LiCoHfO4 (Imma)

The starting structure is that of LiCrTiO4 (Imma), with Cr replaced by Co, and Ti replaced by Hf.

Method
VASP relaxed the atoms and the lattice in PBE+U, with PBE PAW potentials (Li_sv, O, Co, Hf_pv), a 520 eV cutoff, Gaussian smearing of 0.05 eV, U = 3.32 eV on Co d and 5×5×5 k-points along the computed cell's own vectors. r2SCAN was run once at that geometry, with no U, from the same starting spins. The spins are collinear and spin–orbit coupling is left out, so no moment has an orbital part. An atom's moment is the part within a sphere round it, so the atoms' moments needn't add up to the cell's.

Computing times, on virtual CPUs of a shared Intel Xeon server
Method | k-points | Work | Runs | Total CPU time
PBE+U (VASP) | 5×5×5 | 1 cell of 14 atoms, relaxed | 17 | 5.3 h
r2SCAN (VASP) | 5×5×5 | 1 cell of 14 atoms, fixed geometry | 1 | 17 min
A total includes any relaxation, mostly from another method's geometry, and further runs for band edges, spin states, other properties or references, whose cells and meshes can differ.

The PBE+U formation energy is against the pure elements, each relaxed by the same method but with no U on Co. It includes the fitted corrections of Wang et al. (2021) that the Materials Project uses: −0.687 eV for each O and −1.638 eV for each Co. In a test on known compounds, such values lay typically 0.05 eV per atom from measured enthalpies, and over 0.18 in one case of ten. It doesn't show whether the crystal is stable against other compounds.

Structure
The crystal is orthorhombic (Imma). Its 14-atom cell in POSCAR format:
LiCoHfO4
1.0
-3.166 2.9252 4.1414
3.166 -2.9252 4.1414
3.166 2.9252 -4.1414
Li O Co Hf
2 8 2 2
Direct
0.8826 0.1326 0.75
0.1174 0.8674 0.25
0.2797 0.2612 0.0185
0.7428 0.2612 0.4815
0.2572 0.7388 0.5185
0.7203 0.7388 0.9815
0.7495 0.2909 0.0413
0.7495 0.7082 0.4587
0.2505 0.7091 0.9587
0.2505 0.2918 0.5413
0.5 0.5 0
0 0.5 0.5
0.5 0.5 0.5
0.5 0 0

Spin moments in μB, in the same order of atoms:
PBE+U: 0.00 0.00 0.00 0.00 0.00 0.00 0.00 0.00 0.00 0.00 0.00 0.00 0.00 0.00
r2SCAN: 0.00 0.00 0.00 0.00 0.00 0.00 0.00 0.00 0.00 0.00 0.00 0.00 0.00 0.00

Results
Net spin moment of the 14-atom cell: PBE+U gives 0.00 μB, r2SCAN gives 0.00 μB
Formation energy: PBE+U gives −2.637 eV/atom
Volume: PBE+U gives 10.96 Å³ per atom

In PBE+U the state given has no atom with a moment of 0.1 μB or more, and a gap at the computed k-points. Its spins started with sizes of 0.6 μB on Co. The crystal was first relaxed from a start with parallel spins, and two other patterns of signs were then tried at that geometry. Both ended with much the same moments as the first. An order that wasn't tried may lie lower. The same was done from high starting moments on Co, which ended 39 meV per atom higher, with up to 3.1 μB on Co. The relaxation kept the symmetry of the atoms and their starting spins. Any distortions of under 0.02 Å were then averaged out.